Crystal record: La2Mg5Cd3 (C222)

La2Mg5Cd3 was modelled from LaCd4 (Cmcm; itself made from LaZn4 by substitution) by replacing 62.5% of the Cd by Mg in an ordered pattern.

We optimised the atoms and lattice with plane-wave PBEsol in VASP, keeping the symmetry.

Computing times, on virtual CPUs of a shared AMD EPYC server
Method | k-points | One run
PBEsol (VASP) | 6×5×6 | 3.9 min on 2 CPUs
r2SCAN+D3(BJ) (VASP) | 6×5×6 | 7 min on 8 CPUs
One run is the wall time to compute the 10-atom cell from scratch, at fixed geometry with those k-points, plus any analysis of its bands, orbitals and charges, which differs between methods.

A machine-learned potential finds that this structure, once disturbed, distorts and gains at least 32 meV per atom. The density of states is a broadened average over interpolated bands, and can be 20% or more from the value at the Fermi level itself.

Property | PBEsol
Formation energy (eV/atom) | −0.093
Volume per atom (Å³) | 25.42
Density of states within 0.4 eV of E_F (states/eV per atom) | 0.72

It has no band gap in PBEsol. The machine-learned potential PET-MAD-S 1.6 has no result, as it relaxes the crystal to another structure.

{"space_group": "C222 (No. 21)", "abc_angstrom": [6.236, 12.935, 6.301], "angles": [90, 90, 90], "sites": [["Cd", "2b", 0, 0.5, 0], ["Cd", "2d", 0, 0, 0.5], ["Mg", "2a", 0, 0, 0], ["Cd", "2c", 0, 0.5, 0.5], ["Mg", "8l", 0.2556, 0.1404, 0.2612], ["La", "4k", 0.25, 0.75, 0.24]]}